Relaxed structures: VO2

The crystal structure of VO2 was changed from Pnma to anatase, P-1 or P21/c. The composition was held, and the atoms and the lattice relaxed within each structure's symmetry.

VO2 (I4/m), spin-polarized, relaxed in PBEsol (VASP):
{"group": "I4/m", "cell": {"a": 9.998, "c": 2.814}, "sites": [["O", "8h", 0.0435, 0.6619, 0.5], ["O", "8h", 0.1571, 0.2007, 0], ["V", "8h", 0.1388, 0.3225, 0.5]]}
